Relaxed structures: Si6C5Ge

In Si6C5Ge, every Si atom was replaced by Sn or Pb. Each began in the structure of Si6C5Ge, and the atoms and the lattice relaxed within its symmetry.

Si6C5Ge (P3m1), unstable to distortion according to a learned potential, relaxed in rev-vdW-DF2 (VASP):
{"group": "P3m1", "cell": {"a": 3.063, "c": 18.433}, "sites": [["C", "1a", 0, 0, 0.178], ["C", "1b", "1/3", "2/3", 0.3153], ["C", "1b", "1/3", "2/3", 0.9031], ["C", "1c", "2/3", "1/3", 0.0409], ["C", "1c", "2/3", "1/3", 0.766], ["Ge", "1a", 0, 0, 0.595], ["Si", "1a", 0, 0, 0.2807], ["Si", "1a", 0, 0, 0.731], ["Si", "1b", "1/3", "2/3", 0.006], ["Si", "1b", "1/3", "2/3", 0.4184], ["Si", "1c", "2/3", "1/3", 0.1434], ["Si", "1c", "2/3", "1/3", 0.8685]]}

Sn6C5Ge (P3m1), relaxed in rev-vdW-DF2 (VASP):
{"group": "P3m1", "cell": {"a": 3.652, "c": 18.728}, "sites": [["C", "1a", 0, 0, 0.1974], ["C", "1b", "1/3", "2/3", 0.3528], ["C", "1b", "1/3", "2/3", 0.8858], ["C", "1c", "2/3", "1/3", 0.0419], ["C", "1c", "2/3", "1/3", 0.73], ["Ge", "1a", 0, 0, 0.5486], ["Sn", "1a", 0, 0, 0.3148], ["Sn", "1a", 0, 0, 0.6925], ["Sn", "1b", "1/3", "2/3", 0.004], ["Sn", "1b", "1/3", "2/3", 0.4706], ["Sn", "1c", "2/3", "1/3", 0.1594], ["Sn", "1c", "2/3", "1/3", 0.8485]]}
